Crystal record: Y2Fe2O5 (C2/m)

Y2Fe2O5 was built from Y2Cu2O5 (C2/m) by replacing Cu by Fe.

VASP relaxed the cell in r2SCAN, with PBE PAW potentials (O, Fe, Y_sv), a 520 eV cutoff, Gaussian smearing of 0.1 eV. That geometry also served for the hybrid HSE06 (VASP). A copy was also relaxed with PBEsol (VASP).

Computing times, on virtual CPUs of a shared Intel Xeon server
Method | k-points | One run
r2SCAN (VASP) | 8×8×7 | not given
r2SCAN (GPAW) | 8×8×7 | 24 min on 8 CPUs
PBEsol (VASP) | 8×8×7 | not given
HSE06 (VASP) | 5×5×4 | not given
PBEsol+DMFT (w2dynamics) | 10×8×10 | not given
One run is the wall time to compute the 9-atom cell from scratch, at fixed geometry with those k-points, plus any analysis of its bands, orbitals and charges, which differs between methods. DMFT's k-points and times are for primitive cells, which can have fewer atoms, and one run covers its bands and all the iterations of its loop.

A machine-learned potential finds that this structure, once disturbed, distorts and gains at least 25 meV per atom. r2SCAN tends to overstate a metal's moments. r2SCAN often misses the gap of magnetic compounds like this one. The density of states is a broadened average over interpolated bands, and can be 20% or more from the value at the Fermi level itself. The spins were started parallel, and another order may lie lower.

The crystal is monoclinic (C2/m). Its primitive cell in POSCAR format:
Y2Fe2O5
1.0
6.2468 -1.9631 0.113
6.2468 1.9631 0.113
-1.7254 0 4.53
O Fe Y
5 2 2
Direct
0 0 0
0.1913 0.1913 0.8101
0.8087 0.8087 0.1899
0.4113 0.4113 0.6225
0.5887 0.5887 0.3775
0.0854 0.0854 0.417
0.9146 0.9146 0.583
0.3771 0.3771 0.0772
0.6229 0.6229 0.9228

Property | r2SCAN | PBEsol | HSE06
Formation energy (eV/atom) | −2.672 | n/a | n/a
Spin moment per atom (μB) | 0.81 | 0.59 | 0.89
Volume per atom (Å³) | 12.43 | n/a | n/a
Density of states at E_F (states/eV per atom) | 0.19 | 0.36 | n/a

It has no band gap in r2SCAN, and the states at the Fermi level are mainly Fe d. The machine-learned potential PET-OMat-S has no result, as it relaxes the crystal to another structure. Dynamical mean-field theory (PBEsol+DMFT in w2dynamics; U = 7.2 eV and J = 0.82 eV on Fe d; a static U of 8 eV on O p) describes the paramagnet at 600 K. Such results depend on U and J, and a gap is typically 0.6 eV off. The paramagnet is an insulator, whose states are 78% Fe d just below the gap and 80% just above. It has a gap of about 1.2 eV and unscreened d moments of up to 3.7 μB.